Relaxed structures: Ir2Al8Ge

Films of Ir2Al8Ge with (010) faces were cut to different thicknesses. Each has the bulk's composition, and bare surfaces. Indices refer to the conventional cell of the ordered crystal (C2/m). The in-plane lattice was held at the bulk's, and all atoms relaxed.

The (010) surface of Ir2Al8Ge (C2/m), 7.1 Å film, relaxed in r2SCAN:
11
Lattice="5.0982 -0.0031 0 -0.0064 4.7019 0 0 0 18.3043" pbc="T T F"
Al 1.241 2.319 6.671
Al 3.85 2.38 6.671
Ir 0 0 7.022
Al 2.549 -0.002 7.317
Al 4.672 1.137 9.152
Ge 2.546 2.349 9.152
Al 0.419 3.561 9.152
Al 2.549 -0.002 10.987
Ir 0 0 11.282
Al 1.241 2.319 11.633
Al 3.85 2.38 11.633

The (010) surface of Ir2Al8Ge (C2/m), 7.1 Å film, relaxed in PBEsol:
11
Lattice="5.0823 -0.0001 0 -0.0036 4.7175 0 0 0 18.3043" pbc="T T F"
Al 1.242 2.327 6.653
Al 3.837 2.39 6.653
Ir 0 0 7.02
Al 2.541 0 7.374
Al 4.707 1.156 9.152
Ge 2.539 2.359 9.152
Al 0.371 3.562 9.152
Al 2.541 0 10.93
Ir 0 0 11.284
Al 1.242 2.327 11.651
Al 3.837 2.39 11.651

The (010) surface of Ir2Al8Ge (C2/m), 14.2 Å film, relaxed in r2SCAN:
22
Lattice="5.0982 -0.0031 0 -0.0064 4.7019 0 0 0 25.4209" pbc="T T F"
Al 1.237 2.323 6.741
Al 3.855 2.376 6.741
Ir 0 0 7.062
Al 2.549 -0.002 7.415
Al 4.791 1.168 9.196
Al 0.301 3.531 9.196
Ge 2.546 2.349 9.308
Al 2.549 -0.002 10.619
Ir 0 0 11.415
Al 1.248 2.328 11.802
Al 3.844 2.37 11.802
Al 1.298 0.021 13.619
Al 3.794 4.678 13.619
Ir 2.546 2.349 14.006
Al -0.003 2.351 14.802
Ge 0 0 16.113
Al 2.853 1.178 16.225
Al 2.239 3.521 16.225
Al -0.003 2.351 18.006
Ir 2.546 2.349 18.359
Al 1.309 0.027 18.68
Al 3.783 4.672 18.68

The (010) surface of Ir2Al8Ge (C2/m), 14.2 Å film, relaxed in PBEsol:
22
Lattice="5.0823 -0.0001 0 -0.0036 4.7175 0 0 0 25.4209" pbc="T T F"
Al 1.238 2.333 6.718
Al 3.841 2.385 6.718
Ir 0 0 7.059
Al 2.541 0 7.45
Al 4.825 1.18 9.196
Al 0.254 3.537 9.196
Ge 2.539 2.359 9.301
Al 2.541 0 10.613
Ir 0 0 11.414
Al 1.245 2.339 11.808
Al 3.833 2.379 11.808
Al 1.294 0.02 13.613
Al 3.785 4.698 13.613
Ir 2.539 2.359 14.007
Al -0.002 2.359 14.808
Ge 0 0 16.12
Al 2.797 1.179 16.225
Al 2.282 3.539 16.225
Al -0.002 2.359 17.971
Ir 2.539 2.359 18.362
Al 1.301 0.026 18.703
Al 3.777 4.691 18.703

The (010) surface of Ir2Al8Ge (C2/m), 21.4 Å film, relaxed in r2SCAN:
33
Lattice="5.0982 -0.0031 0 -0.0064 4.7019 0 0 0 32.5376" pbc="T T F"
Al 1.235 2.322 6.742
Al 3.857 2.377 6.742
Ir 0 0 7.049
Al 2.549 -0.002 7.392
Al 4.779 1.164 9.188
Al 0.313 3.535 9.188
Ge 2.546 2.349 9.311
Al 2.549 -0.002 10.629
Ir 0 0 11.403
Al 1.249 2.328 11.813
Al 3.843 2.371 11.813
Al 1.287 0.013 13.631
Al 3.805 4.685 13.631
Ir 2.546 2.349 14.031
Al -0.003 2.351 14.821
Ge 0 0 16.269
Al 2.807 1.173 16.269
Al 2.285 3.526 16.269
Al -0.003 2.351 17.716
Ir 2.546 2.349 18.506
Al 1.287 0.013 18.907
Al 3.805 4.685 18.907
Al 1.249 2.328 20.725
Al 3.843 2.371 20.725
Ir 0 0 21.135
Al 2.549 -0.002 21.909
Ge 2.546 2.349 23.226
Al 4.779 1.164 23.35
Al 0.313 3.535 23.35
Al 2.549 -0.002 25.146
Ir 0 0 25.489
Al 1.235 2.322 25.795
Al 3.857 2.377 25.795

The (010) surface of Ir2Al8Ge (C2/m), 21.4 Å film, relaxed in PBEsol:
33
Lattice="5.0823 -0.0001 0 -0.0036 4.7175 0 0 0 32.5376" pbc="T T F"
Al 1.236 2.333 6.724
Al 3.843 2.385 6.724
Ir 0 0 7.054
Al 2.541 0 7.438
Al 4.815 1.177 9.196
Al 0.263 3.54 9.196
Ge 2.539 2.359 9.311
Al 2.541 0 10.629
Ir 0 0 11.411
Al 1.246 2.338 11.823
Al 3.832 2.38 11.823
Al 1.284 0.012 13.63
Al 3.794 4.706 13.63
Ir 2.539 2.359 14.036
Al -0.002 2.359 14.822
Ge 0 0 16.269
Al 2.746 1.176 16.269
Al 2.332 3.542 16.269
Al -0.002 2.359 17.716
Ir 2.539 2.359 18.501
Al 1.284 0.012 18.907
Al 3.794 4.706 18.907
Al 1.246 2.338 20.715
Al 3.832 2.38 20.715
Ir 0 0 21.127
Al 2.541 0 21.908
Ge 2.539 2.359 23.226
Al 4.815 1.177 23.342
Al 0.263 3.54 23.342
Al 2.541 0 25.099
Ir 0 0 25.483
Al 1.236 2.333 25.814
Al 3.843 2.385 25.814
